Magnetic moments of NaNi3GeSi (Imm2)

The starting structure is that of NaPd3Si2 (Imm2), with Pd replaced by Ni, and the Si on one of its sites replaced by Ge.

Method
VASP relaxed the atoms and the lattice in PBE, with PBE PAW potentials (Na_pv, Si, Ni_pv, Ge_d), a 520 eV cutoff, Gaussian smearing of 0.1 eV and 6×6×6 k-points along the computed cell's own vectors. The spins are collinear and spin–orbit coupling is left out, so no moment has an orbital part. An atom's moment is the part within a sphere round it, so the atoms' moments needn't add up to the cell's.

Computing times, on virtual CPUs of a shared Intel Xeon server
Method | k-points | Work | Runs | Total CPU time
PBE (VASP) | 6×6×6 | 1 cell of 12 atoms, relaxed | 7 | 13 h
A total includes any relaxation, mostly from another method's geometry, and further runs for band edges, spin states, other properties or references, whose cells and meshes can differ.

The PBE formation energy is against the pure elements, each relaxed by the same method, and has no fitted corrections. In a test on known compounds, such values lay typically 0.05 eV per atom from measured enthalpies, and over 0.18 in one case of ten. It doesn't show whether the crystal is stable against other compounds.

Structure
The crystal is orthorhombic (Imm2). Its 12-atom cell in fractional coordinates:
a, b, c = 6.369, 6.369, 6.369 Å; α, β, γ = 116.46°, 85.79°, 128.89°
Na 0.017 0.017 0
Na 0.9591 0.4591 0.5
Si 0.3759 0.5648 0.8111
Si 0.7536 0.5648 0.1889
Ni 0.0028 0.0461 0.5461
Ni 0.0028 0.4567 0.9567
Ni 0.5 0.4567 0.4539
Ni 0.503 0.7087 0.2057
Ni 0.503 0.2974 0.7943
Ni 0.5 0.0461 0.0433
Ge 0.2968 0.9489 0.3479
Ge 0.601 0.9489 0.6521

Spin moments in μB, in the same order of atoms:
PBE: 0.00 0.00 0.00 0.00 0.00 0.00 0.00 0.00 0.00 0.00 0.00 0.00

Results
Net spin moment of the 12-atom cell: PBE gives 0.00 μB
Formation energy: PBE gives −0.324 eV/atom
Volume: PBE gives 14.33 Å³ per atom

In PBE the state given has no atom with a moment of 0.1 μB or more, and no gap or one of under 0.1 eV. Its spins started with sizes of 1.5 μB on Ni. The crystal was first relaxed from a start with parallel spins, and two other patterns of signs were then tried at that geometry. Both ended with much the same moments as the first. An order that wasn't tried may lie lower. The relaxation kept the symmetry of the atoms and their starting spins. Any distortions of under 0.02 Å were then averaged out.